Crystal record: BiNbN2O (Cc)

This crystal was derived from InNbN2O (Cc; itself made from Ge2N2O by substitution) by replacing In by Bi.

Structure relaxed by PBE in the program VASP. Also run on that structure: the hybrid HSE06 (VASP). Relaxed separately: the machine-learned potential MACE-MPA-0.

Computing times, on virtual CPUs of a shared server
Method | k-points | One run
PBE (VASP) | 5×5×5 | not given
r2SCAN (GPAW) | 5×5×5 | 10 min on 8 CPUs
HSE06 (VASP) | 3×3×3 | not given
MACE-MPA-0 | n/a | under 1 s on 1 CPU
One run is the wall time to compute the 10-atom cell from scratch, at fixed geometry with those k-points, plus any analysis of its bands, orbitals and charges, which differs between methods.

The cell's proportions changed by 43% as it relaxed. The HSE06 k-mesh misses a band edge, which was reached by a step of 0.10 eV along the PBE bands. Spin-orbit coupling is left out of the properties listed below, though the crystal holds Bi. In PBE, the conduction edge lies off the points of symmetry and was only roughly located, which at times puts the electron mass 10% or more off.

data_BiNbN2O
_symmetry_space_group_name_H-M 'Cc'
_symmetry_Int_Tables_number 9
_cell_length_a 11.088
_cell_length_b 6.262
_cell_length_c 5.932
_cell_angle_alpha 90
_cell_angle_beta 110.39
_cell_angle_gamma 90
loop_
_atom_site_label
_atom_site_fract_x
_atom_site_fract_y
_atom_site_fract_z
N1 0.248 0.3985 0.2613
N2 0.226 0.0951 0.6969
O1 0.4946 0.6429 0.2252
Nb1 0.1743 0.1468 0.3499
Bi1 0.3571 0.6546 0.4946

Nb has 3 N at 1.93 to 1.96 and 1 O at 1.87 Å; Bi has 3 N at 2.19 to 2.43 and 2 O at 2.49 to 2.57 Å.

Band gap (eV): PBE gives 2.40, HSE06 gives 3.33
Formation energy (eV/atom): PBE gives −0.774, MACE-MPA-0 gives −0.773
Volume per atom (Å³): PBE gives 19.31, MACE-MPA-0 gives 20.37
Bulk modulus (GPa): MACE-MPA-0 gives 49
Harmonic-mean electron mass (m_e): PBE gives 1.714
Harmonic-mean hole mass (m_e): PBE gives 3.22

In PBE the gap is indirect; the valence edge is mainly N p and O p; the conduction edge is mainly Nb d.

At 0 K, MACE-MPA-0 finds no imaginary vibration in a supercell of 80 atoms.